Relaxed structures: SnGa4S7

In SnGa4S7, one S atom in 14 (site 4 of 7) was replaced by P, Cl or Br. All runs used one cell of 24 atoms, in which the atoms and the lattice relaxed.

SnGa4S7 (Pc), relaxed in BEEF-vdW (VASP):
{"group": "Pc", "cell": {"a": 7.407, "b": 6.511, "c": 12.704, "beta": 105.96}, "sites": [["Ga", "2a", 0.004, 0.0563, 0.0024], ["Ga", "2a", 0.2517, 0.4275, 0.5088], ["Ga", "2a", 0.3712, 0.2449, 0.2425], ["Ga", "2a", 0.5055, 0.0701, 0.0028], ["S", "2a", 0.0926, 0.065, 0.1928], ["S", "2a", 0.2186, 0.2409, 0.93], ["S", "2a", 0.3724, 0.4237, 0.6918], ["S", "2a", 0.4788, 0.2638, 0.4361], ["S", "2a", 0.603, 0.0573, 0.1931], ["S", "2a", 0.7366, 0.2556, 0.9594], ["S", "2a", 0.9657, 0.2739, 0.4399], ["Sn", "2a", 0.845, 0.3682, 0.1952]]}

P substituting for S (site 4 of 7) in SnGa4S7 (Pc), 1 in 14, relaxed in r2SCAN (VASP):
24
Lattice="-0.0231 -6.4662 -0.0118 -7.2008 -0.0246 0.0301 3.5546 -0.0093 -12.1555" pbc="T T T"
S -1.916 -4.816 -11.632
S -0.14 -1.711 -11.368
S 1.717 -4.912 -11.287
S -3.621 -1.779 -11.336
Ga -0.032 -1.589 -9.04
Sn -3.659 -2.337 -8.507
S -0.021 -3.731 -8.435
S -1.885 -0.404 -8.443
S 1.789 -0.367 -8.409
Ga -0.051 -3.71 -6.198
Ga -1.861 -0.446 -6.117
Ga 1.779 -0.423 -6.101
S -3.634 -1.762 -5.61
S -5.372 -4.789 -5.272
P -1.978 -4.752 -5.326
S -0.019 -1.584 -5.252
Ga -1.884 -4.873 -2.99
S -3.712 -6.111 -2.307
S -0.047 -6.086 -2.314
Sn -5.478 -4.159 -2.333
S -1.97 -2.743 -2.287
Ga -1.8 -2.773 -0.08
Ga -0.052 -6.09 -0.022
Ga -3.654 -6.021 -0.023

P substituting for S (site 4 of 7) in SnGa4S7 (Pc), 1 in 14, relaxed in PBEsol (VASP):
24
Lattice="0.0288 -6.3982 -0.0219 -7.1044 0.0332 0.0294 3.5066 -0.057 -12.0279" pbc="T T T"
S -1.84 -4.738 -11.508
S 1.727 -4.905 -11.16
S -3.562 -1.771 -11.236
S -0.187 -1.749 -11.243
Ga 0.004 -1.568 -8.937
Sn -3.694 -2.349 -8.38
S -1.856 -0.422 -8.368
S 0.28 -3.698 -8.335
S 1.815 -0.313 -8.331
Ga 0.036 -3.678 -6.107
Ga -1.823 -0.446 -6.056
Ga -5.324 -0.387 -5.997
S -3.59 -1.779 -5.549
P -1.969 -4.666 -5.329
S -5.166 -4.674 -5.182
S -0.001 -1.564 -5.139
Ga -1.848 -4.825 -2.998
S -3.669 -6.078 -2.322
S -0.006 -6.005 -2.341
Sn -5.293 -4.015 -2.293
S -2.132 -2.702 -2.297
Ga -0.014 -6.023 -0.057
Ga -1.8 -2.734 -0.104
Ga -3.576 -5.955 -0.045

P substituting for S (site 4 of 7) in SnGa4S7 (Pc), 1 in 14, relaxed in BEEF-vdW (VASP):
24
Lattice="-0.0182 -6.5585 -0.0134 -7.3033 -0.0191 0.0039 3.56 -0.0149 -12.3594" pbc="T T T"
S -1.996 -4.906 -11.863
S -3.716 -1.822 -11.604
S -0.183 -1.737 -11.551
S 1.694 -4.994 -11.494
Ga -0.048 -1.6 -9.192
S -0.049 -3.766 -8.569
Sn -3.722 -2.381 -8.644
S -1.928 -0.404 -8.589
S 1.804 -0.376 -8.557
Ga -0.059 -3.755 -6.303
Ga -1.905 -0.446 -6.234
Ga 1.782 -0.415 -6.22
S -3.712 -1.777 -5.751
S -5.458 -4.848 -5.408
P -2.014 -4.818 -5.417
S -0.036 -1.595 -5.349
Ga -1.918 -4.953 -3.045
S -0.046 -6.154 -2.361
S -3.771 -6.209 -2.349
Sn -5.533 -4.198 -2.342
S -2.082 -2.802 -2.331
Ga -1.835 -2.816 -0.104
Ga -0.062 -6.195 -0.043
Ga -3.703 -6.115 -0.038

Cl substituting for S (site 4 of 7) in SnGa4S7 (Pc), 1 in 14, relaxed in r2SCAN (VASP):
24
Lattice="-0.0962 -6.5756 -0.0768 -7.3424 -0.1112 -0.0688 3.46 -0.0847 -11.9724" pbc="T T T"
S -2.195 -5.041 -11.622
S -3.889 -1.935 -11.349
S -0.308 -1.777 -11.268
S 1.53 -5.043 -11.248
Ga -0.266 -1.704 -8.919
Sn -3.925 -2.561 -8.471
S -0.222 -3.872 -8.354
S -2.163 -0.598 -8.324
S 1.592 -0.516 -8.319
Ga 0.23 -3.722 -6.206
Ga 1.592 -0.562 -6.015
Ga -2.232 -0.778 -5.932
S -4.099 -2.124 -5.593
S -5.518 -5.141 -5.385
Cl -1.835 -4.716 -5.219
S -0.16 -1.755 -5.148
Ga -1.91 -4.886 -2.863
Sn -5.607 -4.286 -2.601
S -3.745 -6.179 -2.459
S -0.07 -6.125 -2.413
S -2.079 -2.75 -2.352
Ga -0.096 -6.166 -0.095
Ga -3.777 -6.1 -0.139
Ga -1.864 -2.761 -0.132

Cl substituting for S (site 4 of 7) in SnGa4S7 (Pc), 1 in 14, relaxed in PBEsol (VASP):
24
Lattice="-0.0908 -6.5244 -0.0581 -7.2494 -0.1052 -0.0888 3.3815 -0.0537 -11.7989" pbc="T T T"
S -2.19 -4.929 -11.425
S -3.862 -1.9 -11.221
S 1.484 -4.971 -11.053
S -0.388 -1.743 -11.113
Ga -0.296 -1.636 -8.776
Sn -3.993 -2.533 -8.383
S -0.067 -3.801 -8.245
S -2.208 -0.564 -8.207
S 1.541 -0.413 -8.197
Ga 0.307 -3.635 -6.081
Ga 1.516 -0.525 -5.892
Ga -2.288 -0.775 -5.841
S -4.137 -2.153 -5.507
S -5.36 -5.07 -5.283
Cl -1.771 -4.733 -5.198
S -0.234 -1.713 -5.01
Ga -1.869 -4.875 -2.834
Sn -5.464 -4.197 -2.558
S -3.7 -6.178 -2.448
S -0.015 -6.073 -2.398
S -2.186 -2.742 -2.362
Ga -3.726 -6.054 -0.135
Ga -0.077 -6.108 -0.092
Ga -1.864 -2.739 -0.149

Cl substituting for S (site 4 of 7) in SnGa4S7 (Pc), 1 in 14, relaxed in BEEF-vdW (VASP):
24
Lattice="-0.0149 -6.6393 -0.1558 -7.4736 -0.0204 -0.0603 3.5437 -0.268 -12.4358" pbc="T T T"
S -2.133 -5.232 -12.181
S -3.92 -2.075 -11.818
S 1.637 -5.291 -11.739
S -0.258 -1.99 -11.691
Ga -0.201 -1.859 -9.309
S -2.117 -0.681 -8.828
S -0.329 -4.034 -8.655
Sn -3.899 -2.659 -8.704
S 1.692 -0.686 -8.684
Ga 0.229 -3.872 -6.504
Ga -2.055 -0.717 -6.37
Ga 1.707 -0.624 -6.349
S -3.999 -2.004 -5.913
S -5.634 -5.182 -5.682
S -0.031 -1.861 -5.43
Cl -1.938 -4.752 -5.317
Ga -1.923 -4.908 -2.953
S -3.788 -6.219 -2.535
S -0.046 -6.144 -2.519
Sn -5.618 -4.234 -2.531
S -2.176 -2.76 -2.401
Ga -0.06 -6.26 -0.18
Ga -3.77 -6.174 -0.195
Ga -1.869 -2.782 -0.164
